Relaxed structures: MgZnSe2

One point defect at a time was put into MgZnSe2: Zn vacancy; Se vacancy (next to 1 Mg and 3 Zn). The perfect cell has 36 atoms. Its lattice was held, and the atoms relaxed.

A neutral Se vacancy (next to 1 Mg and 3 Zn) in MgZnSe2 (P3m1), 36-atom cell, relaxed in PBE:
35
Lattice="-6.2187 -3.5904 6.7885 0 7.1807 6.7885 -6.2187 3.5904 -6.7885" pbc="T T T"
Zn -6.644 3.328 -3.235
Se -6.228 3.585 -0.868
Mg -2.039 1.278 -0.071
Mg -4.074 4.741 -0.025
Mg -8.346 4.771 0.005
Mg -6.236 8.426 0.005
Mg -6.157 1.165 0.053
Mg -10.184 1.088 0.423
Se -6.241 1.171 2.635
Se -2.124 1.198 2.602
Se -8.227 4.793 2.618
Se -4.126 4.771 2.593
Se -6.196 8.312 2.618
Zn -8.925 0.361 2.899
Zn -6.14 3.504 3.425
Zn -2.072 3.585 3.447
Zn -4.036 7.149 3.425
Zn -4.233 -0.024 3.492
Zn -8.292 7.176 3.454
Zn -10.354 4.083 3.554
Se -8.335 0.02 5.675
Se -6.179 3.548 5.902
Se -10.369 3.594 5.92
Se -2.065 3.581 5.917
Se -8.237 7.144 5.922
Se -4.093 7.16 5.902
Se -4.152 -0.145 6.01
Mg -6.276 1.12 6.717
Mg -8.237 4.743 6.842
Mg -4.141 4.78 6.827
Se -6.249 1.234 9.391
Se -8.285 4.812 9.423
Se -4.137 4.777 9.438
Zn -6.245 3.671 10.28
Se -6.1 3.661 12.799
